Relaxed structures: Sr2SnO2S2

In Sr2SnO2S2, a fraction x of the S atoms was replaced by Se. Every composition used one cell of 7 atoms with 2 of these sites, and the atoms and the lattice relaxed.

Sr2SnO2SeS (Cm), relaxed in PBEsol:
{"group": "Cm", "cell": {"a": 12.096, "b": 3.86, "c": 7.098, "beta": 120.88}, "sites": [["O", "2a", 0.1831, 0, 0.0742], ["O", "2a", 0.3167, 0.5, 0.9223], ["S", "2a", 0.4458, 0, 0.7016], ["Se", "2a", 0.0533, 0.5, 0.3074], ["Sn", "2a", 0.4986, 0.5, 0.9917], ["Sr", "2a", 0.1919, 0, 0.7367], ["Sr", "2a", 0.3105, 0.5, 0.2661]]}

Sr2SnO2Se2 (C2/m), relaxed in PBEsol:
{"group": "C2/m", "cell": {"a": 12.122, "b": 3.917, "c": 7.236, "beta": 120.83}, "sites": [["O", "4i", 0.1837, 0, 0.076], ["Se", "4i", 0.0536, 0.5, 0.3051], ["Sn", "2a", 0, 0, 0], ["Sr", "4i", 0.1925, 0, 0.7425]]}
